Relaxed structures: Al8As7Bi

One point defect at a time was put into Al8As7Bi: Al vacancy (site 3 of 6); Al-on-As antisite (site 3 of 5). The perfect cell has 32 atoms. Its lattice was held, and the atoms relaxed.

A neutral Al vacancy (site 3 of 6) in Al8As7Bi (Pmm2), 32-atom cell, spin-polarized, relaxed in PBEsol (GPAW):
31
Lattice="8.1564 0 0 0 -8.1634 0 -4.0782 0 -11.5044" pbc="T T T"
Al 0.004 -8.126 -11.464
Al 4.075 -8.126 -11.464
Al -0.054 -4.198 -11.077
Al 4.132 -4.198 -11.077
As -0.001 -1.998 -9.998
As 4.079 -1.998 -9.998
As -0.144 -6.27 -9.794
As 4.222 -6.27 -9.794
Al 2.039 -6.151 -8.646
Al -2.039 -2.003 -8.57
Al 2.039 -2.034 -8.578
As -2.039 -7.985 -7.412
As -2.039 -4.109 -7.283
As 2.039 -8.161 -7.193
As 2.039 -4.098 -7.198
Al -0.062 -8.115 -5.917
Al 4.14 -8.115 -5.917
Al -0.044 -4.057 -5.833
Al 4.122 -4.057 -5.833
As -0.005 -6.138 -4.422
As 4.084 -6.138 -4.422
As -0.025 -1.966 -4.425
As 4.103 -1.966 -4.425
Al 2.039 -6.273 -3.023
Al 6.117 -6.296 -3.018
Al 6.117 -1.919 -2.978
Al 2.039 -1.836 -3.035
Bi 2.039 -4.062 -1.476
As 2.039 -8.142 -1.414
Bi 6.117 -4.142 -1.387
As 6.117 -0.009 -1.42

A neutral Al-on-As antisite (site 3 of 5) in Al8As7Bi (Pmm2), 32-atom cell, spin-polarized, relaxed in PBEsol (GPAW):
32
Lattice="8.1564 0 0 0 -8.1634 0 -4.0782 0 -11.5044" pbc="T T T"
Al 0.068 -4.082 -11.273
Al 4.01 -4.082 -11.273
As 0.029 -6.174 -10.013
As 4.049 -6.174 -10.013
As 0.029 -1.99 -10.013
As 4.049 -1.99 -10.013
Al -2.039 -6.091 -8.654
Al -2.039 -2.072 -8.654
Al 2.039 -6.141 -8.585
Al 2.039 -2.022 -8.585
As -2.039 -4.082 -7.181
As 2.039 -4.082 -7.197
Al -2.039 0 -7.166
As 2.039 0 -7.205
Al 0.011 -4.082 -5.768
Al 4.067 -4.082 -5.768
Al 0.074 0 -5.751
Al 4.005 0 -5.751
As 0.033 -6.138 -4.366
As 4.045 -6.138 -4.366
As 0.033 -2.026 -4.366
As 4.045 -2.026 -4.366
Al 6.117 -6.277 -3.03
Al 6.117 -1.887 -3.03
Al 2.039 -6.225 -2.934
Al 2.039 -1.939 -2.934
Bi 6.117 -4.082 -1.537
As 6.117 0 -1.457
Bi 2.039 -4.082 -1.368
As 2.039 0 -1.425
Al 4.088 0 -0.014
Al 8.147 0 -0.014
